Crystal record: LiHg2BSe4 (I-4)

This crystal was derived from CuHg2BSe4 (I-4) by replacing Cu by Li.

Structure relaxed by r2SCAN in our DFT code. Relaxed separately: the hybrid HSE06 (our DFT code) and PBEsol (our DFT code).

Computing times, on virtual CPUs of a shared AMD EPYC server
Method | k-points | One run
r2SCAN (our DFT code) | 6×6×6 | 74 s on 1 CPU
PBEsol (our DFT code) | 6×6×6 | 44 s on 1 CPU
r2SCAN+rVV10 (VASP) | 6×6×6 | not given
HSE06 (our DFT code) | 3×3×3 | 65 s on 1 CPU
SOGGA11-X (VASP) | 3×3×3 | not given
One run is the wall time to compute the 8-atom cell from scratch, at fixed geometry with those k-points, plus any analysis of its bands, orbitals and charges, which differs between methods. Semilocal runs correct the energies, forces and stresses of HSE06 (our DFT code) and SOGGA11-X (VASP) for a coarse k-mesh, and a single run's time leaves them out.

Spin-orbit coupling is left out of the properties listed below, though the crystal holds Hg. The HSE06 k-mesh is coarse, which can put its gap about 0.1 eV off.

The crystal is tetragonal (I-4). Its primitive cell in JSON:
{"lattice_angstrom": [[-2.8648, 2.8648, 5.624], [2.8648, -2.8648, 5.624], [2.8648, 2.8648, -5.624]], "species": ["B", "Li", "Se", "Se", "Se", "Se", "Hg", "Hg"], "fractional": [[0.75, 0.25, 0.5], [0.0, 0.0, 0.0], [0.6727, 0.145, 0.0937], [0.855, 0.9488, 0.5278], [0.0512, 0.579, 0.9063], [0.421, 0.3273, 0.4722], [0.5, 0.5, 0.0], [0.25, 0.75, 0.5]]}

Band gap (eV): r2SCAN gives 1.11, HSE06 gives 1.64, PBEsol gives 0.83
Formation energy (eV/atom): r2SCAN gives −0.443, HSE06 gives −0.459, PBEsol gives −0.368
Volume per atom (Å³): r2SCAN gives 23.08, HSE06 gives 22.96, PBEsol gives 22.54
Bulk modulus (GPa): PBEsol gives 50
Harmonic-mean electron mass (m_e): r2SCAN gives 0.147, HSE06 gives 0.160, PBEsol gives 0.123

In r2SCAN the gap is direct; the valence edge is mainly Se p; the conduction edge is mainly Hg s, Se p and Se s. SOGGA11-X typically makes a semiconductor's gap 1.6 eV too wide. The hybrid SOGGA11-X in the program VASP disagrees on the band gap, giving 3.21 eV.

At 0 K, r2SCAN finds no imaginary vibration at the zone centre.